Relaxed structures from a DFT study of Au on Al's site in AlN (P63mc)

They can include metastable forms and reference structures, such as a clean host or a free molecule. Learned potentials proposed many of the starting structures, and made any amorphous part.

A periodic cell (Al31AuN32, charge -2), relaxed in HSE06:
64
Lattice="7.7677 2.6908 -4.9791 -1.5535 8.0724 -4.9791 7.7677 2.6908 4.9791" pbc="T T T"
N 4.652 9.868 -8.041
N 7.778 9.854 -8.034
Al 3.101 8.975 -7.442
Al 6.21 8.974 -7.449
N 7.753 6.558 -5.688
N 4.648 6.285 -5.553
N 6.197 9.005 -5.559
N 9.357 8.976 -5.55
N 10.886 11.625 -5.55
N 3.138 8.97 -5.549
Al 0.009 7.18 -4.97
Al 3.096 7.181 -4.969
Al 6.215 7.186 -4.975
Al 9.302 7.164 -4.971
Al 7.782 9.839 -4.968
Al 4.658 9.868 -4.954
Al 10.878 9.863 -4.957
Al 12.427 12.578 -4.972
Au 7.799 4.494 -4.776
N 1.572 4.488 -3.08
N 4.652 4.485 -3.062
N 10.89 4.479 -3.054
N 3.107 7.174 -3.068
N 6.209 7.182 -3.062
N 9.315 7.18 -3.061
N 12.397 7.198 -3.083
N 4.665 9.848 -3.078
N 7.763 9.836 -3.088
N 10.864 9.872 -3.055
N 13.944 9.881 -3.086
N 7.768 4.479 -2.574
Al 3.101 3.584 -2.477
Al 1.561 6.263 -2.463
Al 4.664 6.276 -2.485
Al 10.868 6.278 -2.47
Al 3.122 8.968 -2.464
Al 6.213 8.975 -2.476
Al 9.312 8.97 -2.463
Al 12.419 8.973 -2.469
Al 6.191 3.578 -2.434
Al 9.345 3.572 -2.431
Al 7.763 6.298 -2.436
N 1.801 0.751 -0.712
N 13.744 6.155 -0.7
N 3.101 3.585 -0.58
N 4.658 6.279 -0.587
N 10.837 6.273 -0.58
N 9.336 8.94 -0.571
N 6.212 8.975 -0.579
N 6.152 3.569 -0.527
N 9.38 3.553 -0.525
N 7.753 6.338 -0.528
Al 7.767 4.483 -0.103
Al 3.104 1.782 0.01
Al 4.634 4.489 0.019
Al 10.905 4.484 0.011
Al 6.196 7.194 0.017
Al 9.319 7.175 0.023
Al 12.422 7.167 0.003
N 7.764 4.486 1.847
N 10.897 4.501 1.891
Al 6.208 3.593 2.474
Al 9.324 3.584 2.462
Al 7.759 6.282 2.467

A periodic cell (Al31AuN32, charge +4), relaxed in HSE06:
64
Lattice="7.7677 2.6908 -4.9791 -1.5535 8.0724 -4.9791 7.7677 2.6908 4.9791" pbc="T T T"
N 7.767 9.857 -8.052
N 4.659 9.853 -8.042
Al 6.218 8.964 -7.456
N 4.662 6.277 -5.562
N 7.788 6.405 -5.611
N 3.102 8.961 -5.573
N 6.219 8.97 -5.567
N 9.317 8.973 -5.578
N 10.869 11.662 -5.578
Au 7.743 4.499 -5.109
Al 3.096 7.181 -4.966
Al 4.663 9.86 -4.995
Al 7.766 9.855 -4.984
Al 10.889 9.858 -4.963
Al 4.565 4.537 -4.927
Al 6.121 7.232 -4.927
Al 9.434 7.234 -4.92
Al 12.434 12.43 -4.92
N 1.562 4.49 -3.098
N 4.649 4.487 -3.067
N 7.764 4.487 -3.101
N 10.883 4.49 -3.073
N 3.113 7.172 -3.077
N 6.206 7.185 -3.067
N 9.332 7.184 -3.063
N 12.419 7.179 -3.086
N 4.66 9.857 -3.098
N 7.767 9.862 -3.084
N 10.88 9.864 -3.081
N 13.974 9.873 -3.086
Al 6.124 3.537 -2.466
Al 9.409 3.537 -2.467
Al 3.094 3.582 -2.488
Al 1.571 6.276 -2.5
Al 4.654 6.283 -2.469
Al 10.881 6.279 -2.477
Al 7.767 6.382 -2.466
Al 3.118 8.955 -2.499
Al 6.212 8.983 -2.488
Al 9.332 8.99 -2.488
Al 12.426 8.97 -2.489
Al 10.863 11.641 -2.488
N 1.627 0.854 -0.632
N 3.115 3.59 -0.589
N 6.225 3.591 -0.593
N 9.322 3.587 -0.59
N 13.883 6.197 -0.631
N 4.66 6.279 -0.581
N 7.77 6.267 -0.593
N 10.876 6.273 -0.588
N 6.216 8.961 -0.588
N 9.325 8.977 -0.594
Al 3.203 1.851 0.047
Al 4.666 4.502 -0.01
Al 7.774 4.48 -0.011
Al 10.883 4.492 -0.004
Al 6.202 7.163 -0.01
Al 9.328 7.175 -0.016
Al 7.766 9.753 0.047
N 10.879 4.487 1.895
N 7.759 4.49 1.952
Al 6.178 3.565 2.359
Al 9.344 3.575 2.36
Al 7.77 6.322 2.359

A periodic cell (Al31AuN32, charge -4), relaxed in HSE06:
64
Lattice="7.7677 2.6908 -4.9791 -1.5535 8.0724 -4.9791 7.7677 2.6908 4.9791" pbc="T T T"
N 4.641 9.833 -8.024
N 7.778 9.879 -8.039
Al 6.213 8.98 -7.465
N 7.788 6.457 -5.659
N 4.637 6.272 -5.57
N 3.125 8.952 -5.577
N 6.239 8.957 -5.585
N 9.353 8.929 -5.539
N 10.881 11.538 -5.463
Al 4.676 9.841 -5.051
Al 6.238 7.122 -4.989
Al -0.042 7.242 -4.979
Al 7.8 9.816 -4.952
Al 12.43 12.723 -4.998
Au 7.421 4.296 -4.927
Al 9.321 7.131 -4.948
Al 3.098 7.187 -4.947
Al 10.874 9.813 -4.937
N 12.393 7.277 -3.216
N 4.735 9.797 -3.209
N 10.91 4.487 -3.061
N 6.239 7.16 -3.078
N 7.786 9.826 -3.07
N 13.946 9.89 -3.081
N 1.54 4.519 -3.043
N 4.611 4.498 -3.046
N 3.112 7.228 -3.049
N 9.37 7.16 -3.038
N 10.854 9.852 -3.04
Al 6.271 3.625 -2.616
Al 3.083 3.592 -2.493
Al 1.573 6.297 -2.454
Al 4.656 6.292 -2.509
Al 6.224 8.961 -2.505
Al 12.418 8.977 -2.485
Al 10.863 11.655 -2.484
Al 9.398 3.585 -2.394
Al 7.81 6.322 -2.398
Al 11.039 6.253 -2.351
Al 9.327 8.944 -2.438
Al 3.186 9.119 -2.357
N 7.859 4.524 -2.324
N 13.057 5.773 -1.199
N 1.737 0.833 -0.69
N 6.142 3.542 -0.587
N 3.093 3.569 -0.602
N 4.658 6.289 -0.623
N 6.185 9 -0.611
N 9.44 3.507 -0.49
N 10.725 6.305 -0.485
N 7.715 6.418 -0.498
N 9.306 8.989 -0.545
Al 7.781 4.492 -0.282
Al 4.641 4.487 -0.079
Al 3.121 1.782 0.008
Al 10.933 4.494 0.03
Al 12.535 7.112 -0.013
Al 6.157 7.23 0.015
Al 9.266 7.225 0.068
N 7.766 4.488 1.791
N 10.888 4.501 1.911
Al 6.172 3.57 2.284
Al 9.308 3.595 2.458
Al 7.752 6.265 2.469

A periodic cell (Al31AuN32, charge -3, net moment 1 μB), relaxed in HSE06:
64
Lattice="7.7677 2.6908 -4.9791 -1.5535 8.0724 -4.9791 7.7677 2.6908 4.9791" pbc="T T T"
N 7.777 9.839 -8.04
N 4.644 9.852 -8.046
Al 6.205 8.962 -7.454
Al 3.086 8.975 -7.444
N 7.741 6.572 -5.748
N 4.628 6.286 -5.565
N 9.365 8.949 -5.552
N 3.123 8.962 -5.554
N 6.189 8.993 -5.568
N 10.904 11.614 -5.554
Al 9.278 7.13 -4.98
Al -0.013 7.203 -4.981
Al 3.079 7.182 -4.975
Al 6.214 7.159 -4.99
Al 7.787 9.814 -4.981
Al 4.645 9.856 -4.974
Al 10.872 9.857 -4.965
Al 12.436 12.603 -4.979
Au 7.74 4.466 -4.805
N 1.573 4.481 -3.097
N 4.639 4.484 -3.075
N 10.895 4.476 -3.065
N 3.093 7.172 -3.073
N 6.197 7.177 -3.074
N 9.313 7.182 -3.068
N 12.375 7.21 -3.113
N 4.663 9.834 -3.104
N 7.753 9.817 -3.105
N 10.848 9.872 -3.065
N 13.917 9.878 -3.107
Al 3.095 3.579 -2.489
Al 6.21 3.585 -2.478
Al 9.336 3.571 -2.451
Al 1.552 6.245 -2.463
Al 4.653 6.272 -2.5
Al 7.759 6.277 -2.463
Al 10.866 6.276 -2.476
Al 3.126 8.971 -2.465
Al 6.203 8.969 -2.49
Al 9.3 8.97 -2.461
Al 12.402 8.972 -2.481
N 7.778 4.476 -2.251
N 1.807 0.742 -0.773
N 13.682 6.128 -0.784
N 3.079 3.575 -0.596
N 4.65 6.276 -0.606
N 10.824 6.274 -0.589
N 9.325 8.946 -0.572
N 6.2 8.985 -0.597
N 6.092 3.537 -0.528
N 9.44 3.507 -0.515
N 7.74 6.397 -0.522
Al 7.766 4.475 -0.249
Al 3.073 1.775 -0.005
Al 4.611 4.481 -0.006
Al 10.921 4.478 -0.005
Al 6.183 7.207 0
Al 9.31 7.181 0.012
Al 12.428 7.167 -0.012
N 7.755 4.482 1.78
N 10.898 4.505 1.871
Al 6.196 3.592 2.407
Al 9.312 3.582 2.408
Al 7.746 6.273 2.415

A periodic cell (Al31AuN32, charge +3, net moment 1 μB), relaxed in HSE06:
64
Lattice="7.7677 2.6908 -4.9791 -1.5535 8.0724 -4.9791 7.7677 2.6908 4.9791" pbc="T T T"
N 4.662 9.87 -8.041
N 7.768 9.856 -8.041
Al 3.105 8.959 -7.46
Al 6.212 8.967 -7.454
N 4.651 6.283 -5.564
N 7.735 6.428 -5.598
N 3.127 8.967 -5.565
N 6.215 8.975 -5.562
N 9.314 8.969 -5.569
N 10.87 11.664 -5.569
Au 7.785 4.472 -5.091
Al 3.096 7.182 -4.968
Al 4.668 9.865 -4.977
Al 7.763 9.854 -4.975
Al 10.878 9.863 -4.96
Al 4.566 4.539 -4.926
Al 6.12 7.228 -4.927
Al 9.395 7.213 -4.928
Al 12.431 12.473 -4.928
N 1.553 4.484 -3.078
N 4.65 4.492 -3.057
N 10.883 4.488 -3.061
N 3.104 7.176 -3.076
N 6.202 7.18 -3.057
N 9.318 7.172 -3.062
N 12.414 7.186 -3.082
N 4.661 9.866 -3.077
N 7.767 9.855 -3.078
N 10.867 9.87 -3.075
N 13.965 9.873 -3.082
N 7.771 4.482 -3.05
Al 9.394 3.545 -2.458
Al 3.097 3.583 -2.48
Al 6.142 3.557 -2.454
Al 1.567 6.274 -2.489
Al 4.644 6.287 -2.467
Al 10.875 6.28 -2.475
Al 7.758 6.356 -2.454
Al 3.117 8.958 -2.489
Al 6.212 8.98 -2.48
Al 9.328 8.975 -2.481
Al 12.414 8.977 -2.487
N 1.726 0.798 -0.622
N 3.106 3.583 -0.58
N 6.218 3.595 -0.572
N 9.321 3.587 -0.574
N 13.833 6.231 -0.618
N 4.65 6.284 -0.578
N 7.762 6.271 -0.572
N 10.869 6.274 -0.584
N 6.216 8.972 -0.58
N 9.332 8.953 -0.586
Al 3.205 1.829 0.048
Al 4.654 4.505 -0.002
Al 7.772 4.482 0.012
Al 10.882 4.493 0.004
Al 6.193 7.17 -0.003
Al 9.325 7.168 0.002
Al 7.785 9.763 0.048
N 10.884 4.49 1.9
N 7.769 4.483 1.98
Al 6.17 3.577 2.402
Al 9.365 3.563 2.41
Al 7.755 6.321 2.402

A periodic cell (Al31AuN32, charge +4), relaxed in DD-RSH-CAM:
64
Lattice="7.7677 2.6908 -4.9791 -1.5535 8.0724 -4.9791 7.7677 2.6908 4.9791" pbc="T T T"
N 7.769 9.856 -8.05
N 4.659 9.852 -8.04
Al 6.218 8.96 -7.454
N 4.657 6.281 -5.561
N 7.785 6.424 -5.618
N 3.099 8.964 -5.574
N 6.22 8.964 -5.567
N 9.314 8.966 -5.579
N 10.874 11.668 -5.579
Au 7.748 4.496 -5.094
Al 3.089 7.186 -4.965
Al 7.765 9.849 -4.984
Al 4.665 9.858 -4.996
Al 10.886 9.86 -4.963
Al 4.559 4.547 -4.922
Al 6.109 7.232 -4.922
Al 9.44 7.231 -4.914
Al 12.439 12.426 -4.914
N 1.56 4.487 -3.101
N 4.649 4.486 -3.065
N 7.767 4.486 -3.079
N 10.885 4.489 -3.071
N 3.111 7.173 -3.077
N 6.207 7.185 -3.065
N 9.333 7.184 -3.061
N 12.419 7.18 -3.089
N 4.661 9.86 -3.101
N 7.767 9.862 -3.087
N 10.879 9.864 -3.082
N 13.973 9.872 -3.089
Al 6.119 3.532 -2.463
Al 9.418 3.532 -2.461
Al 3.092 3.581 -2.488
Al 1.573 6.27 -2.5
Al 4.652 6.284 -2.468
Al 10.884 6.28 -2.476
Al 7.768 6.389 -2.463
Al 3.124 8.956 -2.5
Al 6.212 8.986 -2.488
Al 9.332 8.992 -2.489
Al 12.425 8.971 -2.491
Al 10.861 11.64 -2.489
N 1.647 0.843 -0.639
N 3.117 3.591 -0.588
N 6.221 3.589 -0.592
N 9.329 3.583 -0.587
N 13.865 6.191 -0.639
N 4.655 6.281 -0.583
N 7.77 6.271 -0.592
N 10.882 6.276 -0.589
N 6.216 8.959 -0.588
N 9.322 8.979 -0.595
Al 4.665 4.508 -0.01
Al 7.777 4.479 -0.024
Al 10.889 4.496 -0.005
Al 6.197 7.16 -0.01
Al 9.331 7.175 -0.017
Al 3.209 1.859 0.053
Al 7.763 9.745 0.053
N 10.878 4.488 1.892
N 7.761 4.489 1.951
Al 6.177 3.567 2.348
Al 9.346 3.573 2.348
Al 7.767 6.321 2.348

A periodic cell (Al31AuN32, charge +3, net moment 1 μB), relaxed in DD-RSH-CAM:
64
Lattice="7.7677 2.6908 -4.9791 -1.5535 8.0724 -4.9791 7.7677 2.6908 4.9791" pbc="T T T"
N 4.66 9.864 -8.038
N 7.77 9.853 -8.039
Al 3.101 8.958 -7.458
Al 6.213 8.967 -7.448
N 4.644 6.287 -5.556
N 7.731 6.43 -5.594
N 3.127 8.969 -5.563
N 6.215 8.97 -5.559
N 9.317 8.964 -5.568
N 10.877 11.664 -5.568
Au 7.772 4.48 -5.1
Al 3.088 7.185 -4.963
Al 7.766 9.849 -4.979
Al 4.67 9.867 -4.982
Al 10.877 9.864 -4.956
Al 4.558 4.547 -4.918
Al 6.109 7.231 -4.918
Al 9.405 7.219 -4.918
Al 12.431 12.462 -4.918
N 1.549 4.481 -3.083
N 4.639 4.492 -3.053
N 7.761 4.487 -3.066
N 10.887 4.489 -3.06
N 3.104 7.177 -3.07
N 6.197 7.19 -3.052
N 9.322 7.176 -3.059
N 12.413 7.183 -3.084
N 4.661 9.871 -3.083
N 7.767 9.854 -3.086
N 10.872 9.867 -3.069
N 13.967 9.875 -3.083
Al 9.4 3.542 -2.465
Al 3.088 3.579 -2.477
Al 6.131 3.552 -2.462
Al 1.568 6.269 -2.485
Al 4.644 6.287 -2.461
Al 10.876 6.28 -2.469
Al 7.756 6.366 -2.462
Al 3.122 8.961 -2.485
Al 6.211 8.989 -2.477
Al 9.328 8.98 -2.479
Al 12.419 8.974 -2.482
N 1.762 0.777 -0.638
N 3.104 3.582 -0.577
N 6.216 3.597 -0.58
N 9.322 3.586 -0.581
N 13.83 6.234 -0.614
N 4.649 6.285 -0.576
N 7.76 6.271 -0.58
N 10.873 6.276 -0.581
N 6.217 8.974 -0.577
N 9.33 8.951 -0.584
Al 4.654 4.507 -0.002
Al 7.772 4.481 0
Al 10.889 4.494 0
Al 6.191 7.17 -0.002
Al 9.324 7.166 -0.003
Al 3.21 1.831 0.052
Al 7.787 9.758 0.052
N 10.885 4.49 1.892
N 7.773 4.481 1.989
Al 6.17 3.579 2.39
Al 9.373 3.558 2.404
Al 7.753 6.319 2.39

A periodic cell (Al31AuN32, charge +2, net moment 2 μB), relaxed in DD-RSH-CAM:
64
Lattice="7.7677 2.6908 -4.9791 -1.5535 8.0724 -4.9791 7.7677 2.6908 4.9791" pbc="T T T"
N 4.659 9.864 -8.044
N 7.768 9.857 -8.041
Al 3.106 8.957 -7.46
Al 6.21 8.968 -7.453
N 4.66 6.278 -5.56
N 7.768 6.521 -5.605
N 3.129 8.968 -5.566
N 6.213 8.989 -5.563
N 9.328 8.984 -5.568
N 10.865 11.646 -5.568
Au 7.762 4.488 -5.055
Al 3.1 7.179 -4.973
Al 4.668 9.868 -4.979
Al 7.771 9.857 -4.977
Al 10.873 9.866 -4.965
Al 4.573 4.518 -4.94
Al 6.14 7.234 -4.94
Al 9.392 7.23 -4.94
Al 12.415 12.467 -4.939
N 1.555 4.488 -3.085
N 4.648 4.489 -3.062
N 10.882 4.487 -3.062
N 3.106 7.175 -3.081
N 6.203 7.183 -3.062
N 9.322 7.177 -3.065
N 12.415 7.181 -3.082
N 4.658 9.862 -3.084
N 7.768 9.856 -3.081
N 10.874 9.866 -3.072
N 13.97 9.874 -3.082
N 7.766 4.486 -3.023
Al 9.387 3.549 -2.458
Al 3.094 3.584 -2.482
Al 6.146 3.554 -2.462
Al 1.569 6.276 -2.483
Al 4.648 6.285 -2.473
Al 10.873 6.281 -2.474
Al 7.762 6.354 -2.462
Al 3.116 8.956 -2.483
Al 6.211 8.981 -2.481
Al 9.33 8.975 -2.481
Al 12.423 8.972 -2.485
N 1.763 0.775 -0.627
N 3.111 3.588 -0.582
N 6.216 3.596 -0.576
N 9.315 3.591 -0.574
N 13.771 6.156 -0.627
N 4.652 6.283 -0.583
N 7.761 6.272 -0.576
N 10.857 6.269 -0.585
N 6.215 8.964 -0.581
N 9.332 8.95 -0.587
Al 3.193 1.826 0.04
Al 4.657 4.504 0.001
Al 7.767 4.485 0.02
Al 10.884 4.486 0.002
Al 6.195 7.168 0
Al 9.323 7.167 0
Al 7.782 9.774 0.04
N 10.884 4.488 1.898
N 7.765 4.486 1.996
Al 6.168 3.566 2.43
Al 9.362 3.563 2.428
Al 7.762 6.328 2.43

A periodic cell (Al31AuN32, charge +1, net moment 3 μB), relaxed in DD-RSH-CAM:
64
Lattice="7.7677 2.6908 -4.9791 -1.5535 8.0724 -4.9791 7.7677 2.6908 4.9791" pbc="T T T"
N 4.658 9.87 -8.048
N 7.773 9.863 -8.045
Al 3.104 8.965 -7.462
Al 6.212 8.973 -7.458
N 4.657 6.28 -5.561
N 7.764 6.503 -5.647
N 3.125 8.966 -5.566
N 6.211 8.987 -5.567
N 9.333 8.978 -5.567
N 10.872 11.645 -5.567
Al 4.599 4.506 -4.954
Au 7.764 4.486 -4.966
Al 3.1 7.179 -4.973
Al 6.164 7.218 -4.954
Al 9.364 7.211 -4.954
Al 4.665 9.863 -4.975
Al 7.773 9.851 -4.974
Al 10.874 9.866 -4.968
Al 12.418 12.501 -4.953
N 1.561 4.488 -3.088
N 4.657 4.485 -3.066
N 10.88 4.481 -3.067
N 3.107 7.174 -3.079
N 6.211 7.178 -3.066
N 9.316 7.176 -3.069
N 12.408 7.185 -3.085
N 4.66 9.857 -3.088
N 7.765 9.852 -3.085
N 10.869 9.868 -3.071
N 13.963 9.878 -3.085
N 7.768 4.484 -2.84
Al 3.099 3.585 -2.485
Al 1.566 6.272 -2.483
Al 4.656 6.281 -2.481
Al 10.87 6.277 -2.48
Al 3.118 8.96 -2.484
Al 6.211 8.976 -2.484
Al 9.322 8.973 -2.482
Al 12.421 8.973 -2.485
Al 6.167 3.564 -2.437
Al 9.368 3.56 -2.435
Al 7.765 6.33 -2.437
N 1.746 0.785 -0.668
N 13.785 6.168 -0.667
N 3.105 3.586 -0.584
N 6.196 3.586 -0.552
N 9.337 3.578 -0.551
N 4.654 6.282 -0.588
N 7.759 6.294 -0.553
N 10.858 6.272 -0.589
N 6.214 8.971 -0.583
N 9.332 8.953 -0.587
Al 3.166 1.812 0.025
Al 4.648 4.5 0.006
Al 7.769 4.484 -0.011
Al 10.89 4.487 0.004
Al 6.194 7.178 0.006
Al 9.326 7.171 0.005
Al 7.781 9.805 0.026
N 7.763 4.487 1.911
N 10.885 4.492 1.893
Al 6.188 3.579 2.421
Al 9.339 3.577 2.419
Al 7.762 6.304 2.421

A periodic cell (Al31AuN32, net moment 2 μB), relaxed in DD-RSH-CAM:
64
Lattice="7.7677 2.6908 -4.9791 -1.5535 8.0724 -4.9791 7.7677 2.6908 4.9791" pbc="T T T"
N 4.657 9.876 -8.051
N 7.773 9.854 -8.043
Al 3.105 8.972 -7.455
Al 6.209 8.975 -7.459
N 4.643 6.288 -5.56
N 7.719 6.516 -5.628
N 3.158 8.976 -5.562
N 6.201 8.999 -5.567
N 9.336 8.978 -5.565
N 10.881 11.647 -5.567
Al 4.606 4.509 -4.957
Au 7.862 4.473 -5.025
Al 3.09 7.184 -4.98
Al 6.162 7.219 -4.957
Al 9.329 7.195 -4.963
Al 4.671 9.879 -4.967
Al 7.771 9.851 -4.982
Al 10.872 9.869 -4.967
Al 12.428 12.534 -4.96
N 1.553 4.48 -3.076
N 4.644 4.49 -3.063
N 10.884 4.482 -3.067
N 3.1 7.176 -3.08
N 6.196 7.186 -3.061
N 9.31 7.174 -3.072
N 12.405 7.191 -3.086
N 7.765 9.842 -3.098
N 4.661 9.869 -3.076
N 10.863 9.872 -3.07
N 13.953 9.877 -3.089
N 7.759 4.491 -2.845
Al 3.095 3.58 -2.48
Al 6.173 3.579 -2.453
Al 9.352 3.567 -2.459
Al 1.561 6.269 -2.48
Al 4.648 6.284 -2.48
Al 7.753 6.32 -2.452
Al 10.865 6.277 -2.483
Al 3.116 8.964 -2.483
Al 6.213 8.981 -2.481
Al 9.317 8.968 -2.474
Al 12.414 8.977 -2.48
N 1.821 0.725 -0.674
N 13.775 6.198 -0.653
N 3.096 3.577 -0.581
N 6.192 3.595 -0.557
N 9.338 3.579 -0.563
N 4.65 6.282 -0.586
N 7.754 6.29 -0.557
N 10.854 6.269 -0.59
N 9.343 8.915 -0.581
N 6.218 8.973 -0.583
Al 3.157 1.777 0.01
Al 4.639 4.495 0.005
Al 7.769 4.483 -0.006
Al 10.892 4.485 -0.001
Al 6.195 7.181 0.004
Al 9.321 7.155 0.012
Al 7.804 9.817 0.013
N 7.775 4.483 1.918
N 10.891 4.494 1.884
Al 6.19 3.593 2.45
Al 9.362 3.559 2.464
Al 7.747 6.303 2.46

A periodic cell (Al31AuN32, charge -1, net moment 1 μB), relaxed in DD-RSH-CAM:
64
Lattice="7.7677 2.6908 -4.9791 -1.5535 8.0724 -4.9791 7.7677 2.6908 4.9791" pbc="T T T"
N 4.655 9.867 -8.052
N 7.774 9.853 -8.039
Al 3.105 8.972 -7.451
Al 6.208 8.972 -7.457
N 4.647 6.285 -5.56
N 7.747 6.574 -5.644
N 3.151 8.978 -5.559
N 6.197 9.013 -5.568
N 9.354 8.988 -5.559
N 10.873 11.619 -5.56
Au 7.819 4.49 -4.981
Al 3.093 7.182 -4.982
Al 6.191 7.212 -4.975
Al 9.318 7.191 -4.973
Al 7.778 9.846 -4.981
Al 4.667 9.881 -4.969
Al 10.879 9.863 -4.963
Al 12.411 12.554 -4.977
N 1.559 4.484 -3.084
N 4.649 4.488 -3.072
N 10.889 4.482 -3.062
N 3.102 7.177 -3.082
N 6.204 7.183 -3.068
N 9.319 7.18 -3.07
N 12.405 7.193 -3.096
N 7.765 9.844 -3.095
N 4.664 9.86 -3.087
N 10.866 9.87 -3.062
N 13.953 9.876 -3.094
N 7.775 4.485 -2.825
Al -0.014 3.619 -2.491
Al 3.099 3.584 -2.486
Al 6.188 3.578 -2.469
Al 9.352 3.57 -2.454
Al 1.563 6.267 -2.472
Al 4.654 6.28 -2.492
Al 7.764 6.309 -2.463
Al 10.871 6.28 -2.477
Al 3.121 8.966 -2.473
Al 6.211 8.977 -2.484
Al 9.317 8.969 -2.47
Al 12.42 8.972 -2.478
N 1.822 0.733 -0.671
N 13.728 6.147 -0.669
N 3.104 3.584 -0.588
N 6.192 3.595 -0.565
N 9.342 3.574 -0.554
N 4.656 6.279 -0.595
N 7.75 6.295 -0.56
N 10.829 6.268 -0.588
N 9.334 8.923 -0.578
N 6.213 8.969 -0.586
Al 3.135 1.785 0.011
Al 4.644 4.493 0
Al 7.769 4.484 -0.009
Al 10.897 4.483 -0.002
Al 6.195 7.183 0.002
Al 9.314 7.16 0.012
Al 12.394 7.17 -0.002
Al 7.787 9.836 0.012
N 7.766 4.486 1.916
N 10.89 4.494 1.886
Al 6.181 3.581 2.493
Al 9.35 3.567 2.477

A periodic cell (Al31AuN32, charge -2), relaxed in DD-RSH-CAM:
64
Lattice="7.7677 2.6908 -4.9791 -1.5535 8.0724 -4.9791 7.7677 2.6908 4.9791" pbc="T T T"
N 4.652 9.866 -8.043
N 7.779 9.854 -8.036
Al 3.099 8.976 -7.44
Al 6.21 8.974 -7.447
N 7.753 6.567 -5.69
N 6.195 9.008 -5.558
N 4.648 6.285 -5.549
N 3.144 8.969 -5.548
N 9.361 8.98 -5.548
N 10.885 11.621 -5.549
Al 0.014 7.18 -4.974
Al 3.095 7.18 -4.968
Al 6.218 7.19 -4.977
Al 9.299 7.169 -4.974
Al 7.782 9.837 -4.967
Al 4.659 9.871 -4.952
Al 10.881 9.863 -4.955
Al 12.423 12.578 -4.976
Au 7.8 4.497 -4.786
N 1.57 4.487 -3.08
N 4.654 4.484 -3.063
N 10.887 4.478 -3.058
N 3.104 7.177 -3.067
N 6.208 7.179 -3.062
N 9.317 7.18 -3.062
N 12.396 7.2 -3.084
N 4.666 9.849 -3.078
N 7.762 9.837 -3.089
N 10.863 9.871 -3.053
N 13.942 9.881 -3.086
N 7.768 4.48 -2.575
Al 3.101 3.586 -2.476
Al 1.56 6.262 -2.461
Al 4.66 6.276 -2.485
Al 10.87 6.276 -2.468
Al 3.122 8.972 -2.462
Al 6.213 8.974 -2.476
Al 9.31 8.97 -2.461
Al 12.419 8.974 -2.466
Al 6.195 3.576 -2.433
Al 9.342 3.573 -2.428
Al 7.765 6.296 -2.434
N 1.807 0.747 -0.713
N 13.737 6.15 -0.701
N 3.099 3.585 -0.578
N 4.659 6.278 -0.587
N 10.833 6.273 -0.579
N 9.338 8.934 -0.569
N 6.213 8.976 -0.579
N 9.384 3.55 -0.523
N 6.149 3.57 -0.527
N 7.751 6.341 -0.527
Al 7.768 4.483 -0.113
Al 3.106 1.777 0.004
Al 4.633 4.489 0.02
Al 10.906 4.483 0.011
Al 6.196 7.195 0.019
Al 9.318 7.172 0.026
Al 12.42 7.163 0
N 7.764 4.486 1.841
N 10.897 4.504 1.889
Al 6.206 3.593 2.477
Al 9.325 3.585 2.465
Al 7.757 6.282 2.471

A periodic cell (Al31AuN32, charge -3, net moment 1 μB), relaxed in DD-RSH-CAM:
64
Lattice="7.7677 2.6908 -4.9791 -1.5535 8.0724 -4.9791 7.7677 2.6908 4.9791" pbc="T T T"
N 7.777 9.842 -8.042
N 4.645 9.855 -8.049
Al 6.205 8.964 -7.455
Al 3.088 8.974 -7.446
N 7.742 6.587 -5.747
N 4.632 6.284 -5.566
N 3.13 8.959 -5.557
N 6.189 9 -5.569
N 9.365 8.956 -5.555
N 10.897 11.61 -5.557
Al 9.279 7.139 -4.984
Al -0.006 7.197 -4.985
Al 3.084 7.18 -4.977
Al 6.215 7.167 -4.993
Al 7.787 9.818 -4.979
Al 4.645 9.857 -4.972
Al 10.873 9.857 -4.966
Al 12.429 12.597 -4.984
Au 7.74 4.467 -4.816
N 1.575 4.482 -3.097
N 4.64 4.484 -3.076
N 10.892 4.475 -3.068
N 3.094 7.171 -3.075
N 6.198 7.176 -3.075
N 9.311 7.18 -3.071
N 12.373 7.209 -3.113
N 4.662 9.832 -3.103
N 7.754 9.815 -3.104
N 10.85 9.871 -3.066
N 13.917 9.88 -3.107
Al 3.096 3.579 -2.49
Al 6.209 3.585 -2.468
Al 1.552 6.247 -2.465
Al 4.653 6.272 -2.5
Al 7.759 6.278 -2.454
Al 10.864 6.275 -2.476
Al 3.123 8.97 -2.467
Al 6.203 8.968 -2.491
Al 9.301 8.969 -2.463
Al 12.403 8.972 -2.482
Al 9.334 3.572 -2.443
N 7.776 4.477 -2.248
N 1.819 0.734 -0.774
N 13.67 6.12 -0.784
N 3.077 3.575 -0.596
N 4.651 6.276 -0.606
N 10.818 6.27 -0.59
N 9.332 8.941 -0.574
N 6.2 8.987 -0.597
N 6.091 3.537 -0.523
N 9.437 3.509 -0.511
N 7.739 6.397 -0.518
Al 7.764 4.477 -0.247
Al 3.081 1.771 -0.01
Al 4.61 4.481 -0.004
Al 10.918 4.476 -0.003
Al 6.183 7.208 0.002
Al 9.309 7.18 0.014
Al 12.422 7.162 -0.015
N 7.754 4.482 1.79
N 10.9 4.505 1.872
Al 6.192 3.589 2.411
Al 9.316 3.58 2.412
Al 7.746 6.278 2.42
